Relaxed structures: Cd2MgSeTe2

Films of Cd2MgSeTe2 with (11-20) faces were cut to different thicknesses. Each has the bulk's composition, and bare surfaces. Indices refer to the conventional cell of the ordered crystal (P3m1). The in-plane lattice was held at the bulk's, and all atoms relaxed.

The (11-20) surface of Cd2MgSeTe2 (P3m1), 4.5 Å film, relaxed in PBE (VASP):
12
Lattice="11.1022 0 0 0 7.8958 0 0 0 15.2737" pbc="T T F"
Te 2.608 4.089 6.152
Te 6.408 6.809 6.208
Se 9.978 1.542 6.453
Mg 7.632 1.126 7.337
Cd 0.064 3.757 7.277
Cd 3.841 6.365 7.265
Mg 7.632 5.074 7.937
Cd 3.841 2.417 8.009
Cd 0.064 7.705 7.997
Se 9.978 5.49 8.821
Te 2.608 0.141 9.122
Te 6.408 2.861 9.065

The (11-20) surface of Cd2MgSeTe2 (P3m1), 6.8 Å film, relaxed in PBE (VASP):
18
Lattice="11.1022 0 0 0 7.8958 0 0 0 17.5474" pbc="T T F"
Te 2.697 3.922 6.222
Te 6.61 6.576 6.292
Se 10.098 1.374 6.466
Mg 7.628 1.151 6.935
Cd 3.898 6.356 6.909
Cd 0.023 3.733 7.01
Te 2.61 0.142 8.774
Cd 10.824 0.186 8.774
Te 6.405 2.823 8.774
Cd 3.498 2.887 8.774
Se 10.034 5.426 8.774
Mg 7.415 5.479 8.774
Cd 0.023 3.733 10.537
Mg 7.628 1.151 10.612
Cd 3.898 6.356 10.639
Se 10.098 1.374 11.081
Te 2.697 3.922 11.325
Te 6.61 6.576 11.256

The (11-20) surface of Cd2MgSeTe2 (P3m1), 9.1 Å film, relaxed in PBE (VASP):
24
Lattice="11.1022 0 0 0 7.8958 0 0 0 19.8211" pbc="T T F"
Te 2.663 3.943 6.137
Te 6.593 6.592 6.211
Se 10.11 1.383 6.476
Cd 3.925 6.294 7
Mg 7.676 1.076 7.083
Cd 0.068 3.7 7.171
Cd 3.611 2.766 8.528
Cd 10.9 0.081 8.645
Mg 7.451 5.406 8.586
Te 2.655 0.083 8.857
Te 6.47 2.776 8.882
Se 10.044 5.379 8.887
Se 10.044 1.431 10.934
Te 6.47 6.724 10.939
Te 2.655 4.031 10.964
Mg 7.451 1.458 11.235
Cd 10.9 4.029 11.176
Cd 3.611 6.713 11.293
Mg 7.676 5.024 12.738
Cd 0.068 7.648 12.65
Cd 3.925 2.346 12.821
Se 10.11 5.331 13.345
Te 6.593 2.644 13.61
Te 2.663 7.891 13.684
